Relaxed structures: W4SSe7

One point defect at a time was put into W4SSe7: Se vacancy (site 4 of 7); Se vacancy (site 6 of 7). The perfect cell has 36 atoms. Its lattice was held, and the atoms relaxed.

A neutral Se vacancy (site 4 of 7) in W4SSe7 (P3m1), 36-atom cell, relaxed in PBE+D3(BJ) (VASP):
{"group": "P31m", "cell": {"a": 5.653, "c": 25.413}, "sites": [["S", "3c", 0, 0.6671, 0.9395], ["Se", "1a", 0, 0, 0.1901], ["Se", "1a", 0, 0, 0.5601], ["Se", "1a", 0, 0, 0.6933], ["Se", "2b", "1/3", "2/3", 0.0555], ["Se", "2b", "1/3", "2/3", 0.1866], ["Se", "2b", "1/3", "2/3", 0.5601], ["Se", "2b", "1/3", "2/3", 0.6933], ["Se", "3c", 0, 0.6665, 0.3079], ["Se", "3c", 0, 0.6667, 0.8125], ["Se", "3c", 0, 0.6667, 0.4411], ["W", "1a", 0, 0, 0.3745], ["W", "1a", 0, 0, 0.8795], ["W", "2b", "1/3", "2/3", 0.3745], ["W", "2b", "1/3", "2/3", 0.8795], ["W", "3c", 0, 0.6667, 0.6267], ["W", "3c", 0, 0.6818, 0.1215]]}

A neutral Se vacancy (site 6 of 7) in W4SSe7 (P3m1), 36-atom cell, relaxed in PBE+D3(BJ) (VASP):
{"group": "P31m", "cell": {"a": 5.653, "c": 25.413}, "sites": [["S", "1a", 0, 0, 0.9393], ["S", "2b", "1/3", "2/3", 0.9378], ["Se", "1a", 0, 0, 0.308], ["Se", "1a", 0, 0, 0.4412], ["Se", "2b", "1/3", "2/3", 0.308], ["Se", "2b", "1/3", "2/3", 0.4412], ["Se", "2b", "1/3", "2/3", 0.8118], ["Se", "3c", 0, 0.3326, 0.6934], ["Se", "3c", 0, 0.3333, 0.0557], ["Se", "3c", 0, 0.3333, 0.189], ["Se", "3c", 0, 0.3336, 0.5602], ["W", "1a", 0, 0, 0.1224], ["W", "1a", 0, 0, 0.6267], ["W", "2b", "1/3", "2/3", 0.1224], ["W", "2b", "1/3", "2/3", 0.6269], ["W", "3c", 0, 0.323, 0.8785], ["W", "3c", 0, 0.3333, 0.3746]]}
